Relaxed structures: TiRh4Al5

Biaxial strain was applied to TiRh4Al5 in the (001) plane. Positive strain is tensile. Indices refer to the conventional cell of the ordered crystal (P4/mmm). The atoms and the rest of the lattice relaxed, so that the only stress is the imposed one.

TiRh4Al5 (P4/mmm), relaxed in MS-B86bl (VASP):
{"group": "P4/mmm", "cell": {"a": 2.961, "c": 15.889}, "sites": [["Al", "1d", 0.5, 0.5, 0.5], ["Al", "2h", 0.5, 0.5, 0.1201], ["Al", "2h", 0.5, 0.5, 0.3092], ["Rh", "2g", 0, 0, 0.2155], ["Rh", "2g", 0, 0, 0.4053], ["Ti", "1a", 0, 0, 0]]}

TiRh4Al5 (P4/mmm), -0.75% biaxial strain in the (001) plane, relaxed in r2SCAN (VASP):
{"group": "P4/mmm", "cell": {"a": 2.933, "c": 15.954}, "sites": [["Al", "1d", 0.5, 0.5, 0.5], ["Al", "2h", 0.5, 0.5, 0.12], ["Al", "2h", 0.5, 0.5, 0.3093], ["Rh", "2g", 0, 0, 0.2158], ["Rh", "2g", 0, 0, 0.4055], ["Ti", "1a", 0, 0, 0]]}

TiRh4Al5 (P4/mmm), -0.75% biaxial strain in the (001) plane, relaxed in PBEsol (VASP):
{"group": "P4/mmm", "cell": {"a": 2.925, "c": 15.906}, "sites": [["Al", "1d", 0.5, 0.5, 0.5], ["Al", "2h", 0.5, 0.5, 0.1189], ["Al", "2h", 0.5, 0.5, 0.3089], ["Rh", "2g", 0, 0, 0.2152], ["Rh", "2g", 0, 0, 0.4053], ["Ti", "1a", 0, 0, 0]]}

TiRh4Al5 (P4/mmm), -0.75% biaxial strain in the (001) plane, relaxed in MS-B86bl (VASP):
{"group": "P4/mmm", "cell": {"a": 2.938, "c": 16.034}, "sites": [["Al", "1d", 0.5, 0.5, 0.5], ["Al", "2h", 0.5, 0.5, 0.1204], ["Al", "2h", 0.5, 0.5, 0.3096], ["Rh", "2g", 0, 0, 0.216], ["Rh", "2g", 0, 0, 0.4055], ["Ti", "1a", 0, 0, 0]]}

TiRh4Al5 (P4/mmm), -1.5% biaxial strain in the (001) plane, relaxed in r2SCAN (VASP):
{"group": "P4/mmm", "cell": {"a": 2.911, "c": 16.113}, "sites": [["Al", "1d", 0.5, 0.5, 0.5], ["Al", "2h", 0.5, 0.5, 0.1203], ["Al", "2h", 0.5, 0.5, 0.3098], ["Rh", "2g", 0, 0, 0.2164], ["Rh", "2g", 0, 0, 0.4058], ["Ti", "1a", 0, 0, 0]]}

TiRh4Al5 (P4/mmm), -1.5% biaxial strain in the (001) plane, relaxed in PBEsol (VASP):
{"group": "P4/mmm", "cell": {"a": 2.903, "c": 16.063}, "sites": [["Al", "1d", 0.5, 0.5, 0.5], ["Al", "2h", 0.5, 0.5, 0.1192], ["Al", "2h", 0.5, 0.5, 0.3093], ["Rh", "2g", 0, 0, 0.2156], ["Rh", "2g", 0, 0, 0.4055], ["Ti", "1a", 0, 0, 0]]}

TiRh4Al5 (P4/mmm), -1.5% biaxial strain in the (001) plane, relaxed in MS-B86bl (VASP):
{"group": "P4/mmm", "cell": {"a": 2.916, "c": 16.202}, "sites": [["Al", "1d", 0.5, 0.5, 0.5], ["Al", "2h", 0.5, 0.5, 0.1209], ["Al", "2h", 0.5, 0.5, 0.3102], ["Rh", "2g", 0, 0, 0.2169], ["Rh", "2g", 0, 0, 0.4059], ["Ti", "1a", 0, 0, 0]]}

TiRh4Al5 (P4/mmm), -2.25% biaxial strain in the (001) plane, relaxed in r2SCAN (VASP):
{"group": "P4/mmm", "cell": {"a": 2.888, "c": 16.275}, "sites": [["Al", "1d", 0.5, 0.5, 0.5], ["Al", "2h", 0.5, 0.5, 0.1207], ["Al", "2h", 0.5, 0.5, 0.3103], ["Rh", "2g", 0, 0, 0.2171], ["Rh", "2g", 0, 0, 0.4062], ["Ti", "1a", 0, 0, 0]]}

TiRh4Al5 (P4/mmm), -2.25% biaxial strain in the (001) plane, relaxed in PBEsol (VASP):
{"group": "P4/mmm", "cell": {"a": 2.881, "c": 16.226}, "sites": [["Al", "1d", 0.5, 0.5, 0.5], ["Al", "2h", 0.5, 0.5, 0.1195], ["Al", "2h", 0.5, 0.5, 0.3098], ["Rh", "2g", 0, 0, 0.2162], ["Rh", "2g", 0, 0, 0.4058], ["Ti", "1a", 0, 0, 0]]}

TiRh4Al5 (P4/mmm), -2.25% biaxial strain in the (001) plane, relaxed in MS-B86bl (VASP):
{"group": "P4/mmm", "cell": {"a": 2.894, "c": 16.359}, "sites": [["Al", "1d", 0.5, 0.5, 0.5], ["Al", "2h", 0.5, 0.5, 0.1216], ["Al", "2h", 0.5, 0.5, 0.311], ["Rh", "2g", 0, 0, 0.2181], ["Rh", "2g", 0, 0, 0.4067], ["Ti", "1a", 0, 0, 0]]}

TiRh4Al5 (P4/mmm), -2.25% biaxial strain in the (001) plane, other dimensions held, relaxed in r2SCAN (VASP):
{"group": "P4/mmm", "cell": {"a": 2.888, "c": 15.808}, "sites": [["Al", "1d", 0.5, 0.5, 0.5], ["Al", "2h", 0.5, 0.5, 0.1184], ["Al", "2h", 0.5, 0.5, 0.3087], ["Rh", "2g", 0, 0, 0.2147], ["Rh", "2g", 0, 0, 0.4051], ["Ti", "1a", 0, 0, 0]]}

TiRh4Al5 (P4/mmm), -2.25% biaxial strain in the (001) plane, other dimensions held, relaxed in PBEsol (VASP):
{"group": "P4/mmm", "cell": {"a": 2.881, "c": 15.761}, "sites": [["Al", "1d", 0.5, 0.5, 0.5], ["Al", "2h", 0.5, 0.5, 0.1173], ["Al", "2h", 0.5, 0.5, 0.3082], ["Rh", "2g", 0, 0, 0.214], ["Rh", "2g", 0, 0, 0.4048], ["Ti", "1a", 0, 0, 0]]}

TiRh4Al5 (P4/mmm), -2.25% biaxial strain in the (001) plane, other dimensions held, relaxed in MS-B86bl (VASP):
{"group": "P4/mmm", "cell": {"a": 2.894, "c": 15.887}, "sites": [["Al", "1d", 0.5, 0.5, 0.5], ["Al", "2h", 0.5, 0.5, 0.1188], ["Al", "2h", 0.5, 0.5, 0.309], ["Rh", "2g", 0, 0, 0.215], ["Rh", "2g", 0, 0, 0.4052], ["Ti", "1a", 0, 0, 0]]}
